Relaxed structures: ZrTi3O8

In ZrTi3O8, one O atom in 16 (site 1 of 4) was replaced by N or F. All runs used one cell of 24 atoms, in which the atoms and the lattice relaxed.

N substituting for O (site 1 of 4) in ZrTi3O8 (P2/m), 1 in 16, spin-polarized, relaxed in PBE (VASP):
24
Lattice="3.0747 0.0123 -4.7144 3.0747 -0.0123 4.7144 3.0747 -9.4387 -0.0067" pbc="T T T"
O 6.184 -8.069 -3.812
O 4.612 -5.715 -3.331
Ti 6.157 -9.424 -2.344
Zr 3.083 -4.677 -2.321
Zr 6.141 -4.677 -2.321
O 7.687 -8.571 -1.461
O 4.612 -8.533 -1.526
O 4.612 -3.681 -1.384
O 3.019 -6.274 -0.922
O 6.205 -6.274 -0.922
O 3.03 -1.374 -0.921
Ti 1.537 -2.184 -0.055
Ti 7.687 -7.062 -0.028
Ti 4.612 -7.252 0.057
Ti 4.612 -2.317 0.111
O 6.115 -8.082 0.902
O 3.115 -3.193 0.884
O 6.109 -3.193 0.884
N 4.612 -5.718 1.281
O 4.612 -0.909 1.426
O 1.537 -0.943 1.46
Ti 6.141 -9.437 2.37
O 4.612 -3.745 3.377
O 3.119 -1.386 3.794

F substituting for O (site 1 of 4) in ZrTi3O8 (P2/m), 1 in 16, spin-polarized, relaxed in PBE (VASP):
24
Lattice="3.0623 -0.0325 -4.7311 3.0623 0.0325 4.7311 3.0623 -9.4779 -0.0965" pbc="T T T"
O 6.144 -8.105 -3.902
O 4.593 -5.735 -3.374
Ti 3.13 -0.027 -2.382
Zr 3.103 -4.69 -2.347
Zr 6.084 -4.69 -2.347
O 4.593 -8.584 -1.58
O 7.656 -8.596 -1.538
O 4.593 -3.746 -1.432
O 3.062 -6.285 -0.954
O 6.125 -6.285 -0.954
O 3.027 -1.408 -0.946
Ti 4.593 -7.338 -0.257
Ti 1.531 -2.253 -0.069
Ti 7.656 -7.171 -0.011
Ti 4.593 -2.222 0.11
O 6.105 -8.072 0.829
O 3.101 -3.211 0.861
O 6.086 -3.211 0.861
F 4.593 -5.72 1.318
O 1.531 -0.929 1.44
O 4.593 -0.887 1.411
Ti 2.995 0.006 2.35
O 4.593 -3.754 3.335
O 3.097 -1.375 3.785
